Computed properties of Cu4GaVO8 (I-4m2)

The starting structure is that of GeCu2O4 (I4_1/amd), with Ge replaced by equal parts of Ga and V in one ordered arrangement.

We optimised the atoms and lattice with plane-wave PBEsol in our DFT code, keeping the symmetry. We then ran the hybrid HSEsol (our DFT code) on the result. For comparison we relaxed it with the machine-learned potential PET-OMat-S and r2SCAN (our DFT code).

Computing times, on virtual CPUs of a shared Intel Xeon (Granite Rapids) server
Method | k-points | One run
PBEsol (our DFT code) | 7×7×7 | 2 min on 4 CPUs
r2SCAN (our DFT code) | 7×7×7 | 1.9 min on 6 CPUs
HSEsol (our DFT code) | 4×4×4 | 2.5 min on 8 CPUs
PET-OMat-S | n/a | under 1 s on 1 CPU
One run is the wall time to compute the 14-atom cell from scratch, at fixed geometry with those k-points, plus any analysis of its bands, orbitals and charges, which differs between methods.

The density of states is a broadened average over interpolated bands, and can be 20% or more from the value at the Fermi level itself. Bulk Cu4GaVO8 was computed with parallel spins. At its relaxed geometry under PBEsol, the lower of two antiparallel starts ends within 15 meV per magnetic atom, so the true order is left open.

data_Cu4GaVO8
_symmetry_space_group_name_H-M 'I-4m2'
_symmetry_Int_Tables_number 119
_cell_length_a 5.554
_cell_length_b 5.554
_cell_length_c 9.904
_cell_angle_alpha 90
_cell_angle_beta 90
_cell_angle_gamma 90
loop_
_atom_site_label
_atom_site_fract_x
_atom_site_fract_y
_atom_site_fract_z
O1 0.2427 0 0.1495
O2 0 0.2686 0.387
V1 0.5 0 0.25
Cu1 0 0.249 0.1289
Ga1 0 0 0.5

Property | Method and value
Band gap (eV) | PBEsol gives 0.00, r2SCAN gives 0.45
Formation energy (eV/atom) | PBEsol gives −1.189
Spin moment per atom (μB) | PBEsol gives 0.20, r2SCAN gives 0.29, HSEsol gives 0.29
Volume per atom (Å³) | PBEsol gives 10.91, PET-OMat-S gives 11.61
Bulk modulus (GPa) | PET-OMat-S gives 80
Density of states within 0.4 eV of E_F (states/eV per atom) | PBEsol gives 0.37

It has no band gap in PBEsol, and the states at the Fermi level are mainly Cu d and O p. Local-orbital LDA in the program SIESTA disagrees on the density of states within 0.4 eV of E_F, giving 0.50 states/eV per atom.

At 0 K, PET-OMat-S finds no imaginary vibration at the zone centre.